Relaxed structures: AuCu

Hydrostatic pressure was applied to AuCu. The atoms and the lattice relaxed at each pressure.

AuCu (P4/mmm), at 3 GPa, relaxed in PBEsol (VASP):
{"group": "P4/mmm", "cell": {"a": 2.81, "c": 3.54}, "sites": [["Au", "1a", 0, 0, 0], ["Cu", "1d", 0.5, 0.5, 0.5]]}

AuCu (P4/mmm), at 3 GPa, relaxed in r2SCAN (VASP):
{"group": "P4/mmm", "cell": {"a": 2.839, "c": 3.546}, "sites": [["Au", "1a", 0, 0, 0], ["Cu", "1d", 0.5, 0.5, 0.5]]}

AuCu (P4/mmm), at 6 GPa, relaxed in PBEsol (VASP):
{"group": "P4/mmm", "cell": {"a": 2.798, "c": 3.517}, "sites": [["Au", "1a", 0, 0, 0], ["Cu", "1d", 0.5, 0.5, 0.5]]}

AuCu (P4/mmm), at 6 GPa, relaxed in r2SCAN (VASP):
{"group": "P4/mmm", "cell": {"a": 2.825, "c": 3.523}, "sites": [["Au", "1a", 0, 0, 0], ["Cu", "1d", 0.5, 0.5, 0.5]]}

AuCu (P4/mmm), at 9 GPa, relaxed in PBEsol (VASP):
{"group": "P4/mmm", "cell": {"a": 2.787, "c": 3.495}, "sites": [["Au", "1a", 0, 0, 0], ["Cu", "1d", 0.5, 0.5, 0.5]]}

AuCu (P4/mmm), at 9 GPa, relaxed in PBE (Quantum ESPRESSO):
{"group": "P4/mmm", "cell": {"a": 2.83, "c": 3.536}, "sites": [["Au", "1a", 0, 0, 0], ["Cu", "1d", 0.5, 0.5, 0.5]]}

AuCu (P4/mmm), at 9 GPa, relaxed in r2SCAN (VASP):
{"group": "P4/mmm", "cell": {"a": 2.813, "c": 3.501}, "sites": [["Au", "1a", 0, 0, 0], ["Cu", "1d", 0.5, 0.5, 0.5]]}

AuCu (P4/mmm), at 12 GPa, relaxed in PBEsol (VASP):
{"group": "P4/mmm", "cell": {"a": 2.776, "c": 3.475}, "sites": [["Au", "1a", 0, 0, 0], ["Cu", "1d", 0.5, 0.5, 0.5]]}

AuCu (P4/mmm), at 12 GPa, relaxed in PBE (Quantum ESPRESSO):
{"group": "P4/mmm", "cell": {"a": 2.817, "c": 3.512}, "sites": [["Au", "1a", 0, 0, 0], ["Cu", "1d", 0.5, 0.5, 0.5]]}

AuCu (P4/mmm), at 12 GPa, relaxed in r2SCAN (VASP):
{"group": "P4/mmm", "cell": {"a": 2.803, "c": 3.477}, "sites": [["Au", "1a", 0, 0, 0], ["Cu", "1d", 0.5, 0.5, 0.5]]}
